Orthorhombic Cd2HgMg2S4Se from first principles

This crystal was built from Cd3Zn2S4Se (Imm2; itself made from CdS by substitution) by replacing Zn by Mg, then replacing 33.3% of the Cd by Hg in an ordered pattern.

Structure relaxed by r2SCAN in the program VASP. Relaxed separately: PBEsol (VASP) and the machine-learned potential SevenNet-l3i5.

Computing times, on virtual CPUs of a shared Intel Xeon server
Method | k-points | One run
r2SCAN (VASP) | 8×8×8 | not given
r2SCAN (GPAW) | 8×8×8 | 25 min on 8 CPUs
PBEsol (VASP) | 8×8×8 | not given
r2SCAN-L (VASP) | 8×8×8 | not given
r2SCAN+D3(BJ) (VASP) | 8×8×8 | not given
SevenNet-l3i5 | n/a | under 1 s on 1 CPU
One run is the wall time to compute the 10-atom cell from scratch, at fixed geometry with those k-points, plus any analysis of its bands, orbitals and charges, which differs between methods.

A machine-learned potential finds that this structure, once disturbed, distorts and gains at least 10 meV per atom. The formation energy's elemental references include the S8 molecule. The density of states is a broadened average over interpolated bands, and can be 20% or more from the value at the Fermi level itself.

{"space_group": "Imm2 (No. 44)", "abc_angstrom": [3.845, 5.398, 19.398], "angles": [90, 90, 90], "sites": [["S", "2b", 0.5, 0, 0.3013], ["S", "2b", 0, 0.5, 0.3986], ["S", "2b", 0, 0.5, 0.2109], ["S", "2b", 0.5, 0, 0.4961], ["Mg", "2a", 0, 0, 0.9904], ["Mg", "2a", 0, 0, 0.8015], ["Se", "2b", 0.5, 0, 0.0944], ["Hg", "2a", 0, 0, 0.6021], ["Cd", "2a", 0, 0, 0.4003], ["Cd", "2a", 0, 0, 0.2043]]}

Property | Method and value
Formation energy (eV/atom) | r2SCAN gives −0.911, PBEsol gives −0.766, SevenNet-l3i5 gives −0.723
Volume per atom (Å³) | r2SCAN gives 20.13, PBEsol gives 19.66, SevenNet-l3i5 gives 20.68
Density of states within 0.4 eV of E_F (states/eV per atom) | r2SCAN gives 0.12, PBEsol gives 0.17

It has no band gap in r2SCAN.

At 0 K, SevenNet-l3i5 finds a vibration that is very soft or unstable.